Orthorhombic ZnPdPb8 from first principles

This crystal was built from AuPb4 (Aea2; itself made from AuSn4 by substitution) by replacing Au by Pd, then making a 1 + 1 superlattice of Pd and Zn (001) planes.

Method
VASP relaxed the cell in PBEsol, with PBE PAW potentials (Zn, Pd, Pb_d), a 450 eV cutoff, Gaussian smearing of 0.1 eV. A copy was also relaxed with the machine-learned potential PET-OMAD-S.

Computing times, on virtual CPUs of a shared server
Method | k-points | One run
PBEsol (VASP) | 5×5×5 | 3.6 min on 2 CPUs
LAK (VASP) | 5×5×5 | 9.2 min on 2 CPUs
PET-OMAD-S | n/a | under 1 s on 1 CPU
One run is the wall time to compute the 10-atom cell from scratch, at fixed geometry with those k-points, plus any analysis of its bands, orbitals and charges, which differs between methods.

The density of states is a broadened average over interpolated bands, and can be 20% or more from the value at the Fermi level itself.

Structure
The crystal is orthorhombic (C222). Its primitive cell in extended XYZ format, in Å:
10
Lattice="0 0 -6.7085 3.2569 -5.9146 0 -6.9152 0.0461 0" pbc="T T T"
Zn -3.573 -5.822 0
Pd -5.202 -2.864 -3.354
Pb -0.156 -2.686 -1.201
Pb 0.904 -4.61 -5.507
Pb 1.472 -5.571 -2.208
Pb -0.665 -1.692 -4.501
Pb -4.96 -0.203 -2.208
Pb -2.824 -4.083 -4.501
Pb -3.333 -3.089 -1.201
Pb -4.392 -1.165 -5.507

Properties
Method | Formation energy (eV/atom) | Volume per atom (Å³) | Density of states within 0.4 eV of E_F (states/eV per atom)
PBEsol | −0.023 | 27.34 | 0.47
PET-OMAD-S | −0.029 | 27.65 | n/a

It has no band gap in PBEsol, and the states at the Fermi level are mainly Pb p. Local-orbital PBE in the program SIESTA disagrees on the volume per atom, giving 29.59 Å³.

Stability
At 0 K, PET-OMAD-S finds almost no stiffness against one strain.